La2Rh (Fm-3m)

La2Rh was derived from Sr2Rh (Fm-3m) by replacing Sr by La.

How was it computed?
The geometry is from PBEsol (VASP, 520 eV cutoff) under symmetry constraints. Single-point runs followed with r2SCAN+SOC (VASP). Values from the hybrid HSE06 (our DFT code) and the machine-learned potential PET-OMat-S follow a separate relaxation.

Computing times, on virtual CPUs of a shared AMD EPYC server
Method | k-points | One run
PBEsol (VASP) | 9×9×9 | not given
r2SCAN+SOC (VASP) | 9×9×9 | not given
r2SCAN (VASP) | 9×9×9 | not given
HSE06 (our DFT code) | 7×7×7 | 28 s on 2 CPUs
RPA@PBEsol (VASP) | n/a | not given
PET-OMat-S | n/a | 1.5 s on 1 CPU
PBEsol+DMFT (w2dynamics) | 16×16×16 | not given
One run is the wall time to compute the 3-atom cell from scratch, at fixed geometry with those k-points, plus any analysis of its bands, orbitals and charges, which differs between methods. The RPA's time for a cell covers about twenty starts of its program, on the primitive cell and several k-meshes, which count as one run. DMFT's k-points and times are for primitive cells, which can have fewer atoms, and one run covers its bands and all the iterations of its loop.

A machine-learned potential finds that this structure, once disturbed, distorts and gains at least 50 meV per atom. The Fermi velocity is from interpolated bands, which at times puts it 10 to 20% too low. HSE06 tends to make a metal's bands too wide and its moments too large, so a GGA is often nearer to measurement. The density of states is a broadened average over interpolated bands, and can be 20% or more from the value at the Fermi level itself.

Where are the atoms?
The crystal is cubic, Fm-3m (No. 225), with a = 6.969 Å. Its sites are La 8c (1/4, 1/4, 1/4); Rh 4a (0, 0, 0).

What is known of its stability?
At 0 K, PBEsol finds almost no stiffness against one strain. The RPA's numerical error is about 5 meV per atom in a crystal with a clear gap and 15 in one without (40 in a magnetic metal), or at times three times that, so it doesn't resolve smaller differences. In RPA@PBEsol (VASP), at the PBEsol geometry and so with some strain energy, this crystal's formation energy from the elements is −0.332 eV/atom.

What does the calculation predict?
Property | Method and value
Formation energy (eV/atom) | PBEsol gives −0.416, HSE06 gives −0.587, PET-OMat-S gives −0.463
Volume per atom (Å³) | PBEsol gives 28.21, HSE06 gives 29.66, PET-OMat-S gives 29.84
Density of states at E_F (states/eV per atom) | PBEsol gives 1.04, HSE06 gives 0.85, r2SCAN+SOC gives 0.90
Highest phonon at Γ (cm⁻¹) | PBEsol gives 105, HSE06 gives 92, PET-OMat-S gives 92
Mean Fermi velocity (10⁵ m/s) | PBEsol gives 4.2, HSE06 gives 4.6

It has no band gap in PBEsol. It has none in HSE06 either. Dynamical mean-field theory (PBEsol+DMFT in w2dynamics; U = 4.5 eV and J = 0.67 eV on Rh d; no 4f states) describes the paramagnet at 600 K. Such results depend on U and J. The paramagnet is a Fermi liquid. It has a mass enhancement of 1.0 and no large unscreened d moment.